Relaxed structures: MoSi4C5

One point defect at a time was put into MoSi4C5: C vacancy (site 5 of 5); Mo vacancy. The perfect cell has 40 atoms. Its lattice was held, and the atoms relaxed.

A neutral C vacancy (site 5 of 5) in MoSi4C5 (P3m1), 40-atom cell, relaxed in r2SCAN (VASP):
{"group": "P3m1", "cell": {"a": 6.189, "c": 13.11}, "sites": [["C", "1a", 0, 0, 0.1568], ["C", "1b", "1/3", "2/3", 0.5428], ["C", "1b", "1/3", "2/3", 0.9593], ["C", "1c", "2/3", "1/3", 0.3489], ["C", "3d", 0.0006, 0.5003, 0.1557], ["C", "3d", 0.1668, 0.3336, 0.3492], ["C", "3d", 0.3331, 0.1665, 0.5424], ["C", "3d", 0.3337, 0.1669, 0.9643], ["C", "3d", 0.5082, 0.0163, 0.7343], ["Mo", "1b", "1/3", "2/3", 0.795], ["Mo", "3d", 0.295, 0.1475, 0.8068], ["Si", "1a", 0, 0, 0.0109], ["Si", "1a", 0, 0, 0.5961], ["Si", "1b", "1/3", "2/3", 0.3968], ["Si", "1c", "2/3", "1/3", 0.2032], ["Si", "3d", 0.0015, 0.5007, 0.0095], ["Si", "3d", 0.1666, 0.3333, 0.2038], ["Si", "3d", 0.3327, 0.1663, 0.3968], ["Si", "3d", 0.5011, 0.0022, 0.5896]]}

A neutral C vacancy (site 5 of 5) in MoSi4C5 (P3m1), 40-atom cell, relaxed in PBEsol (VASP):
{"group": "P3m1", "cell": {"a": 6.177, "c": 13.108}, "sites": [["C", "1a", 0, 0, 0.1562], ["C", "1b", "1/3", "2/3", 0.544], ["C", "1b", "1/3", "2/3", 0.9579], ["C", "1c", "2/3", "1/3", 0.3491], ["C", "3d", 0.0006, 0.5003, 0.1551], ["C", "3d", 0.1669, 0.3337, 0.3492], ["C", "3d", 0.3325, 0.1662, 0.543], ["C", "3d", 0.3335, 0.1668, 0.9626], ["C", "3d", 0.5085, 0.017, 0.7356], ["Mo", "1b", "1/3", "2/3", 0.7978], ["Mo", "3d", 0.2957, 0.1479, 0.8056], ["Si", "1a", 0, 0, 0.0099], ["Si", "1a", 0, 0, 0.5979], ["Si", "1b", "1/3", "2/3", 0.3973], ["Si", "1c", "2/3", "1/3", 0.2031], ["Si", "3d", 0.0001, 0.5001, 0.0088], ["Si", "3d", 0.1667, 0.3333, 0.2036], ["Si", "3d", 0.3326, 0.1663, 0.3972], ["Si", "3d", 0.5013, 0.0027, 0.5905]]}

A neutral Mo vacancy in MoSi4C5 (P3m1), 40-atom cell, relaxed in r2SCAN (VASP):
{"group": "P3m1", "cell": {"a": 6.189, "c": 13.11}, "sites": [["C", "1a", 0, 0, 0.5452], ["C", "1a", 0, 0, 0.973], ["C", "1b", "1/3", "2/3", 0.3497], ["C", "1c", "2/3", "1/3", 0.1558], ["C", "1c", "2/3", "1/3", 0.7332], ["C", "3d", 0.0019, 0.501, 0.9636], ["C", "3d", 0.1677, 0.3354, 0.1571], ["C", "3d", 0.1813, 0.3625, 0.7331], ["C", "3d", 0.333, 0.1665, 0.3491], ["C", "3d", 0.5001, 0.0002, 0.5411], ["Mo", "3d", 0.0023, 0.5011, 0.8031], ["Si", "1a", 0, 0, 0.3971], ["Si", "1b", "1/3", "2/3", 0.2043], ["Si", "1c", "2/3", "1/3", 0.0092], ["Si", "1c", "2/3", "1/3", 0.5871], ["Si", "3d", 0.1648, 0.3296, 0.0101], ["Si", "3d", 0.1676, 0.3352, 0.5904], ["Si", "3d", 0.3323, 0.1661, 0.2032], ["Si", "3d", 0.5, 0, 0.3959]]}
